NaCdNi2F7 (Imma)

The starting structure is that of NaCdZn2F7 (Imma), with Zn replaced by Ni.

VASP relaxed the atoms and the lattice in PBE+U, with PBE PAW potentials (F, Na_pv, Ni_pv, Cd), a 520 eV cutoff, Gaussian smearing of 0.05 eV, U = 6.2 eV on Ni d and 4×4×4 k-points along the computed cell's own vectors. r2SCAN was run once at that geometry, with no U, from the same starting spins. The spins are collinear and spin–orbit coupling is left out, so no moment has an orbital part. An atom's moment is the part within a sphere round it, so the atoms' moments needn't add up to the cell's. In a test, such moments on V to Ni lay typically 0.2 to 0.4 μB from measured ordered moments. In a test, a search of spin orders like the one below ended with antiparallel spins for three in four known antiferromagnets, and with parallel ones for seven in eight ferromagnets.

Computing times, on virtual CPUs of a shared Intel Xeon server
Method | k-points | Work | Runs | Total CPU time
PBE+U (VASP) | 4×4×4 | 1 cell of 22 atoms, relaxed | 6 | 7 h
r2SCAN (VASP) | 4×4×4 | 1 cell of 22 atoms, fixed geometry | 1 | 3.2 h
A total includes any relaxation, mostly from another method's geometry, and further runs for band edges, spin states, other properties or references, whose cells and meshes can differ.

The PBE+U formation energy is against the pure elements, each relaxed by the same method but with no U on Ni. It includes the fitted corrections of Wang et al. (2021) that the Materials Project uses: −0.462 eV for each F and −2.541 eV for each Ni. In a test on known compounds, such values lay typically 0.05 eV per atom from measured enthalpies, and over 0.18 in one case of ten. It doesn't show whether the crystal is stable against other compounds.

Property | Method and value
Net spin moment of the 22-atom cell | PBE+U gives 0.00 μB, r2SCAN gives 0.00 μB
Formation energy | PBE+U gives −2.515 eV/atom
Volume | PBE+U gives 12.68 Å³ per atom

In PBE+U the state given has antiparallel spins that cancel, and a gap at the computed k-points. Its spins started with sizes of 3 μB on Ni. The crystal was first relaxed from a start with parallel spins, and two other patterns of signs were then tried at that geometry. The lower lay 7 meV per atom of Ni below the first state, so it was relaxed in its turn and is the one given. The first had parallel spins, with a net moment of 8.00 μB for this cell. So small a difference leaves the true order open. The relaxation kept the symmetry of the atoms and their starting spins. Any distortions of under 0.02 Å were then averaged out.

The crystal is orthorhombic (Imma). Its 22-atom cell in fractional coordinates:
a, b, c = 7.336, 7.336, 7.336 Å; α, β, γ = 120.77°, 119.36°, 89.9°
F 0.8301 0.5903 0.6655
F 0.4248 0.1646 0.8345
F 0.8262 0.5762 0.25
F 0.4182 0.1682 0.25
F 0.8301 0.1646 0.2398
F 0.4248 0.5903 0.2602
F 0.1699 0.4097 0.3345
F 0.5752 0.8354 0.1655
F 0.1738 0.4238 0.75
F 0.5818 0.8318 0.75
F 0.1699 0.8354 0.7602
F 0.5752 0.4097 0.7398
F 0.1335 0.8835 0.25
F 0.8665 0.1165 0.75
Na 0 0 0.5
Na 0 0.5 0
Ni 0.5 0.5 0.5
Ni 0.5 0 0
Ni 0.5 0.5 0
Ni 0 0.5 0.5
Cd 0 0 0
Cd 0.5 0 0.5

Spin moments in μB, in the same order of atoms:
PBE+U: 0.00 0.00 0.00 0.00 −0.04 0.04 0.00 0.00 0.00 0.00 −0.04 0.04 0.00 0.00 0.00 0.00 1.84 −1.84 1.84 −1.84 0.00 0.00
r2SCAN: 0.00 0.00 0.00 0.00 −0.07 0.07 0.00 0.00 0.00 0.00 −0.07 0.07 0.00 0.00 0.00 0.00 1.75 −1.75 1.76 −1.76 0.00 0.00